Relaxed structures: C4H5N3O5

In C4H5N3O5, every O atom was replaced by S or Se. Each began in the structure of C4H5N3O5, and the atoms and the lattice relaxed within its symmetry.

C4H5N3O5 (P-1), relaxed in rVV10:
{"group": "P-1", "cell": {"a": 6.236, "b": 6.868, "c": 8.129, "alpha": 100.32, "beta": 90.26, "gamma": 109.35}, "sites": [["C", "2i", 0.247, 0.2311, 0.5107], ["C", "2i", 0.2476, 0.5933, 0.2033], ["C", "2i", 0.3429, 0.4356, 0.1607], ["C", "2i", 0.4325, 0.3387, 0.6443], ["H", "2i", 0.0246, 0.7357, 0.5905], ["H", "2i", 0.0965, 0.6147, 0.155], ["H", "2i", 0.2543, 0.9114, 0.8191], ["H", "2i", 0.3051, 0.7079, 0.7298], ["H", "2i", 0.3717, 0.8745, 0.3839], ["N", "2i", 0.2546, 0.2498, 0.0349], ["N", "2i", 0.3931, 0.7347, 0.3265], ["N", "2i", 0.4596, 0.5219, 0.7455], ["O", "2i", 0.0682, 0.2164, 0.9581], ["O", "2i", 0.1056, 0.3366, 0.5045], ["O", "2i", 0.2341, 0.8129, 0.7115], ["O", "2i", 0.2357, 0.0656, 0.4156], ["O", "2i", 0.3701, 0.1305, 0.0068]]}
